Relaxed structures: LiRhAl2

In LiRhAl2, one Al atom in 16 was replaced by Si, Ge or Cd. All runs used one cell of 32 atoms, in which the atoms and the lattice relaxed.

Si substituting for Al in LiRhAl2 (Fm-3m), 1 in 16, relaxed in PBEsol (GPAW):
{"group": "F-43m", "cell": {"a": 11.977}, "sites": [["Al", "4b", 0, 0, 0.5], ["Al", "4c", 0.25, 0.25, 0.25], ["Al", "4d", 0.25, 0.25, 0.75], ["Al", "24f", 0, 0, 0.2513], ["Al", "24g", 0.0004, 0.25, 0.75], ["Li", "16e", 0.1233, 0.1233, 0.1233], ["Li", "16e", 0.1252, 0.1252, 0.6252], ["Rh", "16e", 0.1218, 0.1218, 0.8782], ["Rh", "16e", 0.125, 0.125, 0.375], ["Si", "4a", 0, 0, 0]]}

Si substituting for Al in LiRhAl2 (Fm-3m), 1 in 16, relaxed in r2SCAN (VASP):
{"group": "F-43m", "cell": {"a": 11.955}, "sites": [["Al", "4b", 0, 0, 0.5], ["Al", "4c", 0.25, 0.25, 0.25], ["Al", "4d", 0.25, 0.25, 0.75], ["Al", "24f", 0, 0, 0.2516], ["Al", "24g", 0.0002, 0.25, 0.75], ["Li", "16e", 0.1227, 0.1227, 0.1227], ["Li", "16e", 0.1259, 0.1259, 0.6259], ["Rh", "16e", 0.1218, 0.1218, 0.8782], ["Rh", "16e", 0.125, 0.125, 0.375], ["Si", "4a", 0, 0, 0]]}

Ge substituting for Al in LiRhAl2 (Fm-3m), 1 in 16, relaxed in PBEsol (GPAW):
{"group": "F-43m", "cell": {"a": 12.001}, "sites": [["Al", "4b", 0, 0, 0.5], ["Al", "4c", 0.25, 0.25, 0.25], ["Al", "4d", 0.25, 0.25, 0.75], ["Al", "24f", 0, 0, 0.2524], ["Al", "24g", 0.0003, 0.25, 0.75], ["Ge", "4a", 0, 0, 0], ["Li", "16e", 0.1236, 0.1236, 0.1236], ["Li", "16e", 0.1255, 0.1255, 0.6255], ["Rh", "16e", 0.1238, 0.1238, 0.8762], ["Rh", "16e", 0.1251, 0.1251, 0.3749]]}

Ge substituting for Al in LiRhAl2 (Fm-3m), 1 in 16, relaxed in r2SCAN (VASP):
{"group": "F-43m", "cell": {"a": 11.979}, "sites": [["Al", "4b", 0, 0, 0.5], ["Al", "4c", 0.25, 0.25, 0.25], ["Al", "4d", 0.25, 0.25, 0.75], ["Al", "24f", 0, 0, 0.2525], ["Al", "24g", 0.0004, 0.25, 0.75], ["Ge", "4a", 0, 0, 0], ["Li", "16e", 0.1237, 0.1237, 0.1237], ["Li", "16e", 0.1255, 0.1255, 0.6255], ["Rh", "16e", 0.1239, 0.1239, 0.8761], ["Rh", "16e", 0.1251, 0.1251, 0.3749]]}

Cd substituting for Al in LiRhAl2 (Fm-3m), 1 in 16, relaxed in PBEsol (GPAW):
{"group": "F-43m", "cell": {"a": 12.058}, "sites": [["Al", "4b", 0, 0, 0.5], ["Al", "4c", 0.25, 0.25, 0.25], ["Al", "4d", 0.25, 0.25, 0.75], ["Al", "24f", 0, 0, 0.2518], ["Al", "24g", 0.0004, 0.25, 0.25], ["Cd", "4a", 0, 0, 0], ["Li", "16e", 0.1253, 0.1253, 0.1253], ["Li", "16e", 0.1254, 0.1254, 0.6254], ["Rh", "16e", 0.1253, 0.1253, 0.3747], ["Rh", "16e", 0.1296, 0.1296, 0.8704]]}

Cd substituting for Al in LiRhAl2 (Fm-3m), 1 in 16, relaxed in r2SCAN (VASP):
{"group": "F-43m", "cell": {"a": 12.045}, "sites": [["Al", "4b", 0, 0, 0.5], ["Al", "4c", 0.25, 0.25, 0.25], ["Al", "4d", 0.25, 0.25, 0.75], ["Al", "24f", 0, 0, 0.2524], ["Al", "24g", 0.0005, 0.25, 0.25], ["Cd", "4a", 0, 0, 0], ["Li", "16e", 0.1253, 0.1253, 0.6253], ["Li", "16e", 0.1254, 0.1254, 0.1254], ["Rh", "16e", 0.1254, 0.1254, 0.3746], ["Rh", "16e", 0.1299, 0.1299, 0.8701]]}
